Crystal record: Y12Ni6Pb (Im-3)

The starting structure is Materials Project mp-600480.

Method
VASP relaxed the atoms and the lattice in PBE, with PBE PAW potentials (Ni_pv, Y_sv, Pb_d), a 520 eV cutoff, Gaussian smearing of 0.1 eV and 4×4×4 k-points along the computed cell's own vectors. The spins are collinear and spin–orbit coupling is left out, so no moment has an orbital part. An atom's moment is the part within a sphere round it, so the atoms' moments needn't add up to the cell's.

Computing times, on virtual CPUs of a shared Intel Xeon server
Method | k-points | Work | Runs | Total CPU time
PBE (VASP) | 4×4×4 | 1 cell of 19 atoms, relaxed | 7 | 11 h
A total includes any relaxation, mostly from another method's geometry, and further runs for band edges, spin states, other properties or references, whose cells and meshes can differ.

The PBE formation energy is against the pure elements, each relaxed by the same method, and has no fitted corrections. In a test on known compounds, such values lay typically 0.05 eV per atom from measured enthalpies, and over 0.18 in one case of ten. It doesn't show whether the crystal is stable against other compounds.

Results
Net spin moment of the 19-atom cell: PBE gives 0.00 μB
Formation energy: PBE gives −0.385 eV/atom
Volume: PBE gives 24.34 Å³ per atom

In PBE the state given has no atom with a moment of 0.1 μB or more, and no gap or one of under 0.1 eV. Its spins started with sizes of 1.5 μB on Ni. The crystal was first relaxed from a start with parallel spins, and two other patterns of signs were then tried at that geometry. Both ended with much the same moments as the first. An order that wasn't tried may lie lower. The relaxation kept the symmetry of the atoms and their starting spins. Any distortions of under 0.02 Å were then averaged out.

Structure
The crystal is cubic, Im-3 (No. 204), with a = 9.743 Å. These and the sites are of the conventional cell, and the computed one has 19 atoms.

Element | Site | Position | Spin moment in PBE (μB)
Ni | 12e | 0, 0.1225, 1/2 | 0.00
Y | 24g | 0, 0.3045, 0.1883 | 0.00
Pb | 2a | 0, 0, 0 | 0.00